IrAuSn4 (P4/mmm)

This crystal was modelled from PtAuSn4 (P4/mmm) by replacing Pt by Ir.

r2SCAN: meta-GGA DFT (our DFT code), gave the structure
HSE06: hybrid DFT (our DFT code), relaxed for itself

Computing times, on virtual CPUs of a shared AMD EPYC server
Method | k-points | One run
r2SCAN (our DFT code) | 8×8×6 | 57 s on 1 CPU
r2SCAN+SOC (our DFT code) | 8×8×6 | 62 s on 2 CPUs
HSE06 (our DFT code) | 7×7×5 | 55 s on 4 CPUs
One run is the wall time to compute the 6-atom cell from scratch, at fixed geometry with those k-points, plus any analysis of its bands, orbitals and charges, which differs between methods.

The plasma energy is the unscreened one, from the bands' slopes on the Fermi surface, which was sampled on a fine grid of its own, and not on the k-mesh. It is not the plasmon's energy, which is shifted by transitions between bands. Among metals that have been measured, Drude fits to optical data mostly come within 10% of such values for simple and noble metals. They are up to about 40% lower for transition metals and their compounds, and lower still for strongly correlated ones. The mean over directions is a root mean square. Spin-orbit coupling can matter with Au and Ir: in tests on metals with 5d elements, it lowered the plasma energy by 5% typically and 17% at most. The resistivity is only the part that phonons cause in a perfect, ordered crystal, by the Boltzmann equation with harmonic phonons and no thermal expansion. In tests, half of 74 compounds measured 1.1 to 2 times r2SCAN's value, or 1.2 to 2.1 times PBEsol's, in part from their defects. A quarter measured more, carbides often several times as much, and a few about a third less than was computed. Spin-orbit coupling is left out, and can matter with Au or Ir: in tests with Ta, W, Re, Ir and Pt, leaving it out put the resistivity 4 to 36% low. The mean over directions is the inverse of the mean conductivity, and is near a polycrystal's value. HSE06 tends to make a metal's bands too wide and its moments too large, so a GGA is often nearer to measurement.

The crystal is tetragonal (P4/mmm). Its primitive cell in fractional coordinates:
a, b, c = 4.592, 4.592, 6.589 Å; α, β, γ = 90°, 90°, 90°
Sn 0 0.5 0.2376
Sn 0 0.5 0.7624
Sn 0.5 0 0.2376
Sn 0.5 0 0.7624
Ir 0 0 0
Au 0.5 0.5 0.5

Property | r2SCAN | HSE06
Formation energy (eV/atom) | −0.172 | −0.211
Volume per atom (Å³) | 23.16 | 22.98
Resistivity from phonons at 300 K (mean over directions), in μΩ cm | 20.1 | n/a
Drude plasma energy (mean over directions), in eV | 5.16 | n/a

It has no band gap in r2SCAN, and the states at the Fermi level are mainly Sn p, Sn s and Ir d. It has none in HSE06 either. rVV10 in the program VASP disagrees on the volume per atom, giving 24.82 Å³.

At 0 K, r2SCAN finds no imaginary vibration in a supercell of 108 atoms.